Relaxed structures: MgY3Pd2CuAl2

One point defect at a time was put into MgY3Pd2CuAl2: Mg-on-Al antisite; Y vacancy (site 2 of 2); Cu-on-Pd antisite. The perfect cell has 36 atoms. Its lattice was held, and the atoms relaxed.

MgY3Pd2CuAl2 (Amm2), relaxed in PBEsol:
{"group": "Amm2", "cell": {"a": 3.965, "b": 12.328, "c": 7.234}, "sites": [["Al", "4e", 0.5, 0.1171, 0.7181], ["Cu", "2a", 0, 0, 0.6107], ["Mg", "2b", 0.5, 0, 0.3584], ["Pd", "4e", 0.5, 0.1719, 0.0931], ["Y", "2a", 0, 0, 0.0022], ["Y", "4d", 0, 0.2097, 0.3923]]}

A neutral Mg-on-Al antisite in MgY3Pd2CuAl2 (Amm2), 36-atom cell, relaxed in r2SCAN:
36
Lattice="7.9624 0 0 3.9812 0 -7.3179 0 12.4577 0" pbc="T T T"
Y 4.013 12.435 -7.288
Y 7.93 12.435 -7.288
Pd 5.972 2.129 -6.608
Pd 9.953 2.18 -6.593
Pd 5.972 10.298 -6.641
Pd 9.953 10.327 -6.647
Cu 3.982 6.248 -6.496
Cu 7.962 6.248 -6.496
Al 5.972 4.811 -5.725
Al 9.953 4.814 -5.741
Al 5.972 7.672 -5.728
Al 9.953 7.672 -5.735
Mg 5.972 12.427 -4.683
Mg 9.953 12.453 -4.709
Y 3.965 2.648 -4.476
Y 7.978 2.648 -4.476
Y 3.981 9.817 -4.46
Y 7.963 9.817 -4.46
Y 3.968 6.23 -3.64
Y 7.976 6.23 -3.64
Pd 1.991 4.105 -2.975
Pd 5.972 4.153 -2.99
Pd 5.972 8.35 -2.973
Pd 1.991 8.361 -2.975
Cu 3.935 12.383 -2.876
Cu 8.009 12.383 -2.876
Al 1.991 1.45 -2.077
Mg 5.972 1.479 -2.064
Al 1.991 10.964 -2.061
Al 5.972 10.968 -2.097
Mg 5.972 6.232 -1.012
Mg 1.991 6.253 -1.01
Y 3.941 3.659 -0.753
Y 8.002 3.659 -0.753
Y 3.989 8.837 -0.789
Y 7.955 8.837 -0.789

A neutral Mg-on-Al antisite in MgY3Pd2CuAl2 (Amm2), 36-atom cell, relaxed in PBEsol:
36
Lattice="7.929 0 0 3.9645 0 -7.2339 0 12.3277 0" pbc="T T T"
Y 3.995 12.306 -7.207
Y 7.899 12.306 -7.207
Pd 5.947 10.194 -6.566
Pd 9.911 10.219 -6.576
Pd 5.947 2.108 -6.54
Pd 9.911 2.154 -6.516
Cu 3.966 6.181 -6.425
Cu 7.927 6.181 -6.425
Al 9.911 4.744 -5.661
Al 5.947 7.612 -5.65
Al 9.911 7.614 -5.657
Al 5.947 4.737 -5.65
Mg 9.911 12.323 -4.671
Mg 5.947 12.301 -4.644
Y 3.949 2.611 -4.42
Y 7.944 2.611 -4.42
Y 3.964 9.724 -4.405
Y 7.93 9.724 -4.405
Y 3.952 6.165 -3.599
Y 7.941 6.165 -3.599
Pd 5.947 4.116 -2.961
Pd 1.982 4.062 -2.943
Pd 1.982 8.271 -2.945
Pd 5.947 8.261 -2.943
Cu 3.918 12.257 -2.844
Cu 7.976 12.257 -2.844
Al 5.947 10.841 -2.059
Al 1.982 1.452 -2.04
Mg 5.947 1.474 -2.032
Al 1.982 10.835 -2.027
Mg 1.982 6.184 -1.016
Mg 5.947 6.168 -1.016
Y 3.97 8.74 -0.779
Y 7.923 8.74 -0.779
Y 3.929 3.622 -0.745
Y 7.964 3.622 -0.745

A neutral Y vacancy (site 2 of 2) in MgY3Pd2CuAl2 (Amm2), 36-atom cell, relaxed in r2SCAN:
35
Lattice="7.9624 0 0 3.9812 0 -7.3179 0 12.4577 0" pbc="T T T"
Y 7.962 0.024 -7.181
Pd 5.932 2.188 -6.607
Pd 9.993 2.188 -6.607
Cu 3.981 6.228 -6.564
Pd 5.952 10.334 -6.622
Pd 9.973 10.334 -6.622
Cu 7.962 6.197 -6.53
Al 5.92 4.752 -5.748
Al 10.005 4.752 -5.748
Al 5.976 7.659 -5.74
Al 9.949 7.659 -5.74
Mg 5.802 0.162 -4.621
Mg 10.123 0.162 -4.621
Y 7.962 2.647 -4.439
Y 3.981 9.845 -4.436
Y 7.962 9.917 -4.44
Y 3.981 6.186 -3.693
Y 7.962 6.189 -3.672
Pd 2.085 3.955 -3.084
Pd 5.877 3.955 -3.084
Pd 1.982 8.366 -2.996
Pd 5.981 8.366 -2.996
Cu 7.962 0.06 -2.884
Cu 3.981 12.439 -2.674
Al 1.987 11.03 -2.055
Al 5.976 11.03 -2.055
Al 2.008 1.442 -2.003
Al 5.955 1.442 -2.003
Mg 2.006 6.188 -1.062
Mg 5.956 6.188 -1.062
Y 3.981 3.547 -0.789
Y 7.962 3.618 -0.85
Y 3.981 8.835 -0.784
Y 7.962 8.831 -0.814
Y 7.962 12.451 -0.006

A neutral Y vacancy (site 2 of 2) in MgY3Pd2CuAl2 (Amm2), 36-atom cell, relaxed in PBEsol:
35
Lattice="7.929 0 0 3.9645 0 -7.2339 0 12.3277 0" pbc="T T T"
Y 7.929 0.02 -7.099
Pd 5.902 2.157 -6.546
Pd 9.957 2.157 -6.546
Cu 7.929 6.126 -6.453
Cu 3.965 6.172 -6.488
Pd 5.925 10.233 -6.546
Pd 9.933 10.233 -6.546
Al 5.875 4.674 -5.66
Al 9.983 4.674 -5.66
Al 5.954 7.601 -5.66
Al 9.904 7.601 -5.66
Mg 5.773 0.161 -4.591
Mg 10.085 0.161 -4.591
Y 7.929 2.614 -4.388
Y 3.965 9.742 -4.382
Y 7.929 9.82 -4.39
Y 3.965 6.133 -3.641
Y 7.929 6.119 -3.627
Pd 2.085 3.929 -3.041
Pd 5.844 3.929 -3.041
Pd 1.969 8.276 -2.961
Pd 5.96 8.276 -2.961
Cu 7.929 0.058 -2.862
Cu 3.965 12.295 -2.648
Al 2.009 1.448 -1.982
Al 5.92 1.448 -1.982
Al 1.978 10.889 -2.022
Al 5.951 10.889 -2.022
Mg 1.996 6.122 -1.065
Mg 5.933 6.122 -1.065
Y 3.965 3.522 -0.771
Y 7.929 3.586 -0.848
Y 3.965 8.737 -0.77
Y 7.929 8.734 -0.8
Y 7.929 12.326 -0.02

A neutral Cu-on-Pd antisite in MgY3Pd2CuAl2 (Amm2), 36-atom cell, relaxed in r2SCAN:
36
Lattice="7.9624 0 0 3.9812 0 -7.3179 0 12.4577 0" pbc="T T T"
Y 3.976 12.452 -7.301
Y 7.968 12.452 -7.301
Pd 5.972 2.144 -6.627
Pd 9.953 2.143 -6.63
Pd 5.972 10.313 -6.633
Pd 9.953 10.307 -6.646
Cu 3.983 6.232 -6.503
Cu 7.961 6.232 -6.503
Al 5.972 4.798 -5.727
Al 9.953 4.796 -5.734
Al 5.972 7.68 -5.721
Al 9.953 7.668 -5.748
Mg 5.972 12.454 -4.677
Mg 9.953 12.455 -4.677
Y 3.975 9.835 -4.452
Y 7.969 9.835 -4.452
Y 3.979 2.622 -4.442
Y 7.964 2.622 -4.442
Y 3.972 6.236 -3.637
Y 7.972 6.236 -3.637
Pd 1.991 4.086 -2.966
Pd 5.972 4.102 -2.973
Pd 1.991 8.375 -2.977
Cu 5.972 8.369 -2.982
Cu 3.982 12.456 -2.845
Cu 7.962 12.456 -2.845
Al 1.991 1.436 -2.073
Al 5.972 1.438 -2.079
Al 1.991 11.02 -2.076
Al 5.972 10.994 -2.095
Mg 1.991 6.227 -1.01
Mg 5.972 6.238 -1.023
Y 3.982 3.609 -0.785
Y 7.961 3.609 -0.785
Y 3.973 8.844 -0.797
Y 7.971 8.844 -0.797

A neutral Cu-on-Pd antisite in MgY3Pd2CuAl2 (Amm2), 36-atom cell, relaxed in PBEsol:
36
Lattice="7.929 0 0 3.9645 0 -7.2339 0 12.3277 0" pbc="T T T"
Y 3.959 12.323 -7.218
Y 7.935 12.323 -7.218
Pd 5.947 2.12 -6.555
Pd 9.911 2.12 -6.558
Pd 5.947 10.206 -6.56
Pd 9.911 10.201 -6.572
Cu 3.966 6.168 -6.432
Cu 7.928 6.168 -6.432
Al 9.911 4.725 -5.656
Al 9.911 7.608 -5.667
Al 5.947 4.727 -5.648
Al 5.947 7.617 -5.644
Mg 5.947 12.323 -4.641
Mg 9.911 12.324 -4.641
Y 3.962 2.587 -4.39
Y 7.931 2.587 -4.39
Y 3.959 9.737 -4.4
Y 7.934 9.737 -4.4
Y 3.956 6.169 -3.596
Y 7.938 6.169 -3.596
Cu 5.947 8.281 -2.95
Pd 1.982 4.045 -2.938
Pd 5.947 4.058 -2.943
Pd 1.982 8.286 -2.947
Cu 3.965 12.325 -2.816
Cu 7.929 12.325 -2.816
Al 5.947 10.861 -2.058
Al 1.982 1.442 -2.036
Al 5.947 1.444 -2.04
Al 1.982 10.884 -2.04
Mg 1.982 6.163 -1.017
Mg 5.947 6.174 -1.029
Y 3.965 3.579 -0.775
Y 7.928 3.579 -0.775
Y 3.956 8.747 -0.785
Y 7.938 8.747 -0.785
